Crystal record: TiV2Sn (I4/mcm)

The starting structure is that of Ti3Sb (I4/mcm), with the Ti on one of its sites replaced by V, and Sb replaced by Sn.

Method
VASP relaxed the atoms and the lattice in PBE, with PBE PAW potentials (Ti_pv, V_pv, Sn_d), a 520 eV cutoff, Gaussian smearing of 0.1 eV and 6×6×6 k-points along the computed cell's own vectors. The spins are collinear and spin–orbit coupling is left out, so no moment has an orbital part. An atom's moment is the part within a sphere round it, so the atoms' moments needn't add up to the cell's. In a test, a search of spin orders like the one below ended with antiparallel spins for three in four known antiferromagnets, and with parallel ones for seven in eight ferromagnets.

Computing times, on virtual CPUs of a shared server
Method | k-points | Work | Runs | Total CPU time
PBE (VASP) | 6×6×6 | 1 cell of 16 atoms, relaxed | 4 | 6.4 h
A total includes any relaxation, mostly from another method's geometry, and further runs for band edges, spin states, other properties or references, whose cells and meshes can differ.

The PBE formation energy is against the pure elements, each relaxed by the same method, and has no fitted corrections. In a test on known compounds, such values lay typically 0.05 eV per atom from measured enthalpies, and over 0.18 in one case of ten.

Structure
The crystal is tetragonal (I4/mcm). Its 16-atom cell in JSON:
{"lattice_angstrom": [[-5.1401, 5.1401, 2.5107], [5.1401, -5.1401, 2.5107], [5.1401, 5.1401, -2.5107]], "species": ["Ti", "Ti", "Ti", "Ti", "V", "V", "V", "V", "V", "V", "V", "V", "Sn", "Sn", "Sn", "Sn"], "fractional": [[0.75, 0.75, 0.0], [0.25, 0.25, 0.0], [0.75, 0.25, 0.5], [0.25, 0.75, 0.5], [0.07, 0.2197, 0.2897], [0.2197, 0.93, 0.1496], [0.7803, 0.07, 0.8504], [0.57, 0.2803, 0.8504], [0.2803, 0.43, 0.7103], [0.93, 0.7803, 0.7103], [0.7197, 0.57, 0.2897], [0.43, 0.7197, 0.1496], [0.3298, 0.1702, 0.5], [0.8298, 0.3298, 0.1596], [0.6702, 0.8298, 0.5], [0.1702, 0.6702, 0.8404]]}

Spin moments in μB, in the same order of atoms:
PBE: 0.00 0.00 0.00 0.00 0.00 0.00 0.00 0.00 0.00 0.00 0.00 0.00 0.00 0.00 0.00 0.00

Results
Net spin moment of the 16-atom cell: PBE gives 0.00 μB
Formation energy: PBE gives 0.094 eV/atom
Volume: PBE gives 16.58 Å³ per atom

In PBE the state given has no atom with a moment of 0.1 μB or more, and no gap or one of under 0.1 eV. Its spins started with sizes of 2.5 μB on V. The crystal was first relaxed from a start with parallel spins, and two other patterns of signs were then tried at that geometry. The first state is the one given. The nearest other had antiparallel spins that cancel, and lay within 1 meV per atom of V of it, above or below. So small a difference leaves the true order open. The relaxation kept the symmetry of the atoms and their starting spins. Any distortions of under 0.02 Å were then averaged out.

As the formation energy is positive, the crystal is unstable against its elements in this method.